Relaxed structures: InGa3N2As2

One point defect at a time was put into InGa3N2As2: As-on-N antisite (next to 3 Ga and 1 In); In-on-As antisite (next to 3 Ga and 1 In); As interstitial. The perfect cell has 32 atoms. Its lattice was held, and the atoms relaxed.

A neutral As-on-N antisite (next to 3 Ga and 1 In) in InGa3N2As2 (Pm), 32-atom cell, relaxed in r2SCAN:
32
Lattice="-6.0708 0 -6.3863 6.077 0 -6.3924 6.0739 -7.317 -0.003" pbc="T T T"
Ga 0.175 -0.307 -11.883
As 3.834 -3.616 -11.721
N 0.799 -1.903 -10.805
Ga 2.806 -5.488 -10.716
Ga 2.741 -1.809 -10.718
As -2.408 -1.829 -8.561
In 0.205 -1.774 -8.563
As 3.666 -1.829 -8.564
As 3.567 -5.488 -8.49
In 6.168 -5.488 -8.21
Ga 2.738 -3.612 -7.363
N 0.801 -3.537 -7.364
Ga -3.336 -0.046 -7.36
Ga 2.756 0.001 -7.407
N 6.893 -3.643 -7.264
N 0.819 -0.015 -7.261
Ga 0.172 -3.351 -5.493
Ga 6.389 -7.301 -5.328
Ga 6.389 -3.675 -5.328
As 3.952 -3.606 -5.343
As -2.122 -0.052 -5.34
As 3.831 -0.042 -5.332
As 0.75 -5.488 -4.36
N 6.913 -5.488 -4.4
N 0.795 -1.756 -4.416
Ga 3.109 -5.488 -4.281
Ga 2.738 -1.849 -4.329
In 0.202 -1.884 -2.173
As 3.794 -5.488 -2.069
In 6.377 -5.488 -2.067
Ga 2.753 -3.659 -1.017
N 0.797 -0.121 -0.975

A neutral As-on-N antisite (next to 3 Ga and 1 In) in InGa3N2As2 (Pm), 32-atom cell, relaxed in PBEsol:
32
Lattice="-6.0832 0 -6.3601 6.0923 0 -6.3688 6.0878 -7.2872 -0.0044" pbc="T T T"
Ga 0.183 -0.313 -11.842
As 3.855 -3.598 -11.673
N 0.797 -1.898 -10.759
Ga 2.809 -5.465 -10.672
Ga 2.736 -1.798 -10.676
As 3.594 -5.465 -8.452
As -2.4 -1.821 -8.527
In 0.211 -1.764 -8.535
As 3.688 -1.823 -8.532
In 6.188 -5.465 -8.179
Ga 2.753 -0.001 -7.376
Ga 2.735 -3.597 -7.331
N 0.8 -3.525 -7.345
Ga -3.353 -0.047 -7.326
N 6.906 -3.626 -7.237
N 0.819 -0.018 -7.233
Ga 0.178 -3.33 -5.478
Ga 6.415 -7.265 -5.303
Ga 6.415 -3.666 -5.303
As 3.973 -3.587 -5.323
As -2.115 -0.056 -5.319
As 3.851 -0.045 -5.309
N 6.929 -5.465 -4.379
N 0.793 -1.745 -4.395
As 0.74 -5.465 -4.348
Ga 3.101 -5.465 -4.266
Ga 2.731 -1.845 -4.311
In 0.207 -1.88 -2.171
As 3.81 -5.465 -2.057
In 6.395 -5.465 -2.069
Ga 2.748 -3.643 -1.012
N 0.795 -0.119 -0.98

A neutral In-on-As antisite (next to 3 Ga and 1 In) in InGa3N2As2 (Pm), 32-atom cell, relaxed in r2SCAN:
32
Lattice="-6.0708 0 -6.3863 6.077 0 -6.3924 6.0739 -7.317 -0.003" pbc="T T T"
As 3.876 -3.654 -11.796
Ga 0.26 -0.073 -11.759
Ga 2.82 -5.488 -10.758
N 0.788 -1.869 -10.775
Ga 2.727 -1.879 -10.718
As 3.65 -5.488 -8.528
In 6.284 -5.488 -8.518
As -2.384 -1.865 -8.542
In 0.237 -1.878 -8.499
As 3.69 -1.793 -8.545
In 0.481 -5.488 -8.44
Ga 8.69 -7.313 -7.427
Ga 2.839 -3.621 -7.298
N 6.781 -3.634 -7.302
Ga -3.234 -0.038 -7.295
N 0.707 -0.025 -7.299
N 0.916 -3.594 -7.238
N -5.158 -0.064 -7.235
Ga 0.257 -3.586 -5.37
As 3.873 -0.005 -5.407
Ga 6.366 -7.265 -5.335
Ga 6.366 -3.71 -5.335
As 3.889 -7.305 -5.171
As 3.889 -3.671 -5.171
N 6.967 -5.488 -4.502
N 0.661 -5.488 -4.449
Ga 2.547 -5.488 -4.444
N 0.784 -1.789 -4.386
Ga 2.724 -1.779 -4.328
In 3.926 -5.488 -2.266
In 0.234 -1.78 -2.109
Ga 2.613 -3.663 -1.034

A neutral In-on-As antisite (next to 3 Ga and 1 In) in InGa3N2As2 (Pm), 32-atom cell, relaxed in PBEsol:
32
Lattice="-6.0832 0 -6.3601 6.0923 0 -6.3688 6.0878 -7.2872 -0.0044" pbc="T T T"
As 3.891 -3.644 -11.779
Ga 0.261 -0.084 -11.706
Ga 2.837 -5.465 -10.709
N 0.781 -1.87 -10.733
Ga 2.721 -1.893 -10.677
As 3.655 -5.465 -8.474
In 6.277 -5.465 -8.497
As -2.379 -1.87 -8.505
In 0.245 -1.871 -8.469
As 3.709 -1.773 -8.51
In 0.526 -5.465 -8.406
Ga 8.693 -7.242 -7.426
N 6.786 -3.628 -7.281
N 0.698 -0.016 -7.277
N 0.922 -3.577 -7.207
Ga 2.85 -3.589 -7.236
N -5.166 -0.066 -7.202
Ga -3.238 -0.054 -7.231
As 3.886 0 -5.414
Ga 6.402 -7.23 -5.31
Ga 6.402 -3.7 -5.31
Ga 0.256 -3.56 -5.342
As 3.915 -7.274 -5.096
As 3.915 -3.657 -5.096
Ga 2.508 -5.465 -4.479
N 6.992 -5.465 -4.471
N 0.63 -5.465 -4.429
N 0.777 -1.774 -4.368
Ga 2.717 -1.75 -4.313
In 3.986 -5.465 -2.331
In 0.24 -1.772 -2.105
Ga 2.601 -3.688 -1.057

A neutral As interstitial in InGa3N2As2 (Pm), 32-atom cell, relaxed in r2SCAN:
33
Lattice="-6.0708 0 -6.3863 6.077 0 -6.3924 6.0739 -7.317 -0.003" pbc="T T T"
Ga 0.225 -0.01 -11.581
Ga 2.957 -5.283 -10.741
Ga 2.69 -1.841 -10.653
N 0.751 -1.712 -10.72
As 3.673 -5.565 -8.51
In 0.175 -2.007 -8.54
As -2.435 -1.875 -8.518
As 3.641 -1.887 -8.509
In 6.289 -5.544 -8.384
N 6.805 -3.552 -7.375
Ga -3.41 -0.052 -7.365
Ga 2.769 -3.746 -7.341
N 0.734 -0.232 -7.348
Ga 2.663 -0.122 -7.31
N 0.829 -3.736 -7.195
Ga 6.331 -3.299 -5.469
Ga 0.173 -0.617 -5.511
As -2.069 -3.501 -5.382
As 9.871 -7.306 -5.25
Ga 0.334 -3.81 -5.251
As 3.906 -3.695 -5.266
As -2.253 -0.085 -5.323
N 7.276 -4.658 -4.567
N 0.817 -2.114 -4.373
N 0.796 -5.558 -4.324
Ga 2.77 -5.539 -4.269
Ga 2.746 -1.883 -4.297
As 6.21 -6.031 -4.074
In 0.175 -1.804 -2.167
As 3.458 -5.54 -2.012
In 6.038 -5.599 -1.538
Ga 2.653 -3.641 -0.946
N 0.746 -0.128 -0.712

A neutral As interstitial in InGa3N2As2 (Pm), 32-atom cell, relaxed in PBEsol:
33
Lattice="-6.0832 0 -6.3601 6.0923 0 -6.3688 6.0878 -7.2872 -0.0044" pbc="T T T"
Ga 6.305 -7.28 -11.532
Ga 2.931 -5.24 -10.68
N 0.731 -1.681 -10.665
Ga 2.661 -1.859 -10.601
As 3.694 -5.568 -8.468
In 0.186 -2.02 -8.501
As -2.418 -1.877 -8.494
As 3.667 -1.896 -8.476
In 6.312 -5.531 -8.363
N 6.82 -3.542 -7.366
Ga 2.777 -3.745 -7.301
N 0.74 -0.233 -7.337
Ga -3.424 -0.084 -7.313
Ga 2.667 -0.125 -7.293
N 0.84 -3.733 -7.165
Ga 6.362 -3.25 -5.466
Ga 0.211 -0.581 -5.477
As -2.063 -3.481 -5.375
As -2.247 -0.128 -5.289
As 9.886 -7.257 -5.228
Ga 0.343 -3.796 -5.231
As 3.946 -3.705 -5.24
N 7.287 -4.551 -4.456
N 0.831 -2.103 -4.353
N 0.787 -5.532 -4.294
Ga 2.76 -5.546 -4.26
Ga 2.758 -1.891 -4.297
As 6.097 -5.904 -4.121
In 0.182 -1.787 -2.182
As 3.513 -5.523 -2.013
In 6.106 -5.601 -1.567
Ga 2.65 -3.64 -0.953
N 0.746 -0.153 -0.699
